Relaxed structures: Mg2SiO4

In Mg2SiO4, one Mg atom in 16 was replaced by Mn, Cd or Sn. All runs used one cell of 56 atoms, in which the atoms and the lattice relaxed.

Mn substituting for Mg in Mg2SiO4 (Fd-3m), 1 in 16, spin-polarized, relaxed in HSE06:
{"group": "R-3m", "cell": {"a": 11.443, "c": 13.959}, "sites": [["Mg", "9e", 0, 0.5, 0], ["Mg", "18g", 0, 0.25, 0.5], ["Mg", "18h", 0.0835, 0.167, 0.1668], ["Mn", "3a", 0, 0, 0], ["O", "6c", 0, 0, 0.2558], ["O", "18h", 0.0003, 0.5002, 0.2561], ["O", "18h", 0.0792, 0.1584, 0.4147], ["O", "18h", 0.0898, 0.1796, 0.9162], ["O", "36i", 0.0069, 0.2527, 0.7477], ["Si", "6c", 0, 0, 0.3752], ["Si", "18h", 0.0027, 0.5014, 0.3753]]}

Mn substituting for Mg in Mg2SiO4 (Fd-3m), 1 in 16, spin-polarized, relaxed in PBEsol:
{"group": "R-3m", "cell": {"a": 11.471, "c": 13.976}, "sites": [["Mg", "9e", 0, 0.5, 0], ["Mg", "18g", 0, 0.2499, 0.5], ["Mg", "18h", 0.0834, 0.1668, 0.1663], ["Mn", "3a", 0, 0, 0], ["O", "6c", 0, 0, 0.2552], ["O", "18h", 0.0005, 0.5003, 0.2556], ["O", "18h", 0.0794, 0.1588, 0.4148], ["O", "18h", 0.0894, 0.1788, 0.9168], ["O", "36i", 0.0065, 0.2525, 0.748], ["Si", "6c", 0, 0, 0.375], ["Si", "18h", 0.0029, 0.5015, 0.3752]]}

Mn substituting for Mg in Mg2SiO4 (Fd-3m), 1 in 16, spin-polarized, relaxed in r2SCAN:
{"group": "R-3m", "cell": {"a": 11.447, "c": 13.957}, "sites": [["Mg", "9e", 0, 0.5, 0], ["Mg", "18g", 0, 0.25, 0.5], ["Mg", "18h", 0.0835, 0.1669, 0.1666], ["Mn", "3a", 0, 0, 0], ["O", "6c", 0, 0, 0.2556], ["O", "18h", 0.0004, 0.5002, 0.256], ["O", "18h", 0.0793, 0.1585, 0.4148], ["O", "18h", 0.0898, 0.1795, 0.9163], ["O", "36i", 0.0067, 0.2526, 0.7478], ["Si", "6c", 0, 0, 0.3751], ["Si", "18h", 0.0029, 0.5014, 0.3752]]}

Mn substituting for Mg in Mg2SiO4 (Fd-3m), 1 in 16, spin-polarized, relaxed in r2SCAN+rVV10:
{"group": "R-3m", "cell": {"a": 11.424, "c": 13.928}, "sites": [["Mg", "9e", 0, 0.5, 0], ["Mg", "18g", 0, 0.25, 0.5], ["Mg", "18h", 0.0835, 0.1669, 0.1666], ["Mn", "3a", 0, 0, 0], ["O", "6c", 0, 0, 0.2555], ["O", "18h", 0.0003, 0.5002, 0.2558], ["O", "18h", 0.0793, 0.1587, 0.4148], ["O", "18h", 0.0897, 0.1794, 0.9162], ["O", "36i", 0.0065, 0.2526, 0.7478], ["Si", "6c", 0, 0, 0.3751], ["Si", "18h", 0.0029, 0.5014, 0.3753]]}

Cd substituting for Mg in Mg2SiO4 (Fd-3m), 1 in 16, relaxed in HSE06:
{"group": "R-3m", "cell": {"a": 11.482, "c": 13.989}, "sites": [["Cd", "3a", 0, 0, 0], ["Mg", "9e", 0, 0.5, 0], ["Mg", "18g", 0, 0.2502, 0.5], ["Mg", "18h", 0.0838, 0.1675, 0.1679], ["O", "6c", 0, 0, 0.2563], ["O", "18h", 0.0001, 0.5, 0.7433], ["O", "18h", 0.079, 0.1581, 0.415], ["O", "18h", 0.0925, 0.185, 0.9121], ["O", "36i", 0.0058, 0.2517, 0.7471], ["Si", "6c", 0, 0, 0.3757], ["Si", "18h", 0.0049, 0.5025, 0.3757]]}

Cd substituting for Mg in Mg2SiO4 (Fd-3m), 1 in 16, relaxed in PBEsol:
{"group": "R-3m", "cell": {"a": 11.51, "c": 14.015}, "sites": [["Cd", "3a", 0, 0, 0], ["Mg", "9e", 0, 0.5, 0], ["Mg", "18g", 0, 0.2502, 0.5], ["Mg", "18h", 0.0837, 0.1674, 0.1676], ["O", "6c", 0, 0, 0.2558], ["O", "18h", 0, 0.5, 0.2562], ["O", "18h", 0.0793, 0.1586, 0.4151], ["O", "18h", 0.0923, 0.1846, 0.9119], ["O", "36i", 0.0053, 0.2515, 0.7473], ["Si", "6c", 0, 0, 0.3756], ["Si", "18h", 0.0051, 0.5025, 0.3756]]}

Cd substituting for Mg in Mg2SiO4 (Fd-3m), 1 in 16, relaxed in r2SCAN:
{"group": "R-3m", "cell": {"a": 11.486, "c": 13.991}, "sites": [["Cd", "3a", 0, 0, 0], ["Mg", "9e", 0, 0.5, 0], ["Mg", "18g", 0, 0.2502, 0.5], ["Mg", "18h", 0.0838, 0.1675, 0.1678], ["O", "6c", 0, 0, 0.2561], ["O", "18h", 0.0001, 0.5, 0.7435], ["O", "18h", 0.0791, 0.1582, 0.415], ["O", "18h", 0.0925, 0.185, 0.9119], ["O", "36i", 0.0056, 0.2516, 0.7472], ["Si", "6c", 0, 0, 0.3756], ["Si", "18h", 0.005, 0.5025, 0.3757]]}

Cd substituting for Mg in Mg2SiO4 (Fd-3m), 1 in 16, relaxed in r2SCAN+rVV10:
{"group": "R-3m", "cell": {"a": 11.463, "c": 13.962}, "sites": [["Cd", "3a", 0, 0, 0], ["Mg", "9e", 0, 0.5, 0], ["Mg", "18g", 0, 0.2502, 0.5], ["Mg", "18h", 0.0837, 0.1675, 0.1678], ["O", "6c", 0, 0, 0.2559], ["O", "18h", 0.0001, 0.5001, 0.7436], ["O", "18h", 0.0792, 0.1584, 0.4151], ["O", "18h", 0.0924, 0.1849, 0.9118], ["O", "36i", 0.0054, 0.2516, 0.7472], ["Si", "6c", 0, 0, 0.3756], ["Si", "18h", 0.005, 0.5025, 0.3757]]}

Sn substituting for Mg in Mg2SiO4 (Fd-3m), 1 in 16, relaxed in HSE06:
{"group": "R-3m", "cell": {"a": 11.56, "c": 14.003}, "sites": [["Mg", "9e", 0, 0.5, 0], ["Mg", "18g", 0, 0.2502, 0.5], ["Mg", "18h", 0.0841, 0.1681, 0.1692], ["O", "6c", 0, 0, 0.2567], ["O", "18h", 0.0004, 0.5002, 0.2571], ["O", "18h", 0.0788, 0.1575, 0.4153], ["O", "18h", 0.0962, 0.1924, 0.9089], ["O", "36i", 0.0041, 0.2498, 0.7464], ["Si", "6c", 0, 0, 0.3764], ["Si", "18h", 0.009, 0.5045, 0.3763], ["Sn", "3a", 0, 0, 0]]}

Sn substituting for Mg in Mg2SiO4 (Fd-3m), 1 in 16, relaxed in PBEsol:
{"group": "R-3m", "cell": {"a": 11.584, "c": 14.03}, "sites": [["Mg", "9e", 0, 0.5, 0], ["Mg", "18g", 0, 0.2502, 0.5], ["Mg", "18h", 0.084, 0.168, 0.1688], ["O", "6c", 0, 0, 0.2563], ["O", "18h", 0.0003, 0.5001, 0.2567], ["O", "18h", 0.079, 0.158, 0.4154], ["O", "18h", 0.0959, 0.1918, 0.9086], ["O", "36i", 0.0037, 0.2497, 0.7466], ["Si", "6c", 0, 0, 0.3764], ["Si", "18h", 0.0091, 0.5046, 0.3762], ["Sn", "3a", 0, 0, 0]]}

Sn substituting for Mg in Mg2SiO4 (Fd-3m), 1 in 16, relaxed in r2SCAN:
{"group": "R-3m", "cell": {"a": 11.562, "c": 14.005}, "sites": [["Mg", "9e", 0, 0.5, 0], ["Mg", "18g", 0, 0.2502, 0.5], ["Mg", "18h", 0.084, 0.168, 0.169], ["O", "6c", 0, 0, 0.2566], ["O", "18h", 0.0003, 0.5001, 0.2569], ["O", "18h", 0.0788, 0.1577, 0.4154], ["O", "18h", 0.0962, 0.1924, 0.9088], ["O", "36i", 0.004, 0.2497, 0.7465], ["Si", "6c", 0, 0, 0.3764], ["Si", "18h", 0.0091, 0.5045, 0.3762], ["Sn", "3a", 0, 0, 0]]}

Sn substituting for Mg in Mg2SiO4 (Fd-3m), 1 in 16, relaxed in r2SCAN+rVV10:
{"group": "R-3m", "cell": {"a": 11.538, "c": 13.976}, "sites": [["Mg", "9e", 0, 0.5, 0], ["Mg", "18g", 0, 0.2503, 0.5], ["Mg", "18h", 0.084, 0.168, 0.1689], ["O", "6c", 0, 0, 0.2564], ["O", "18h", 0.0002, 0.5001, 0.2568], ["O", "18h", 0.0789, 0.1579, 0.4154], ["O", "18h", 0.0961, 0.1923, 0.9085], ["O", "36i", 0.0038, 0.2497, 0.7465], ["Si", "6c", 0, 0, 0.3764], ["Si", "18h", 0.0091, 0.5046, 0.3762], ["Sn", "3a", 0, 0, 0]]}
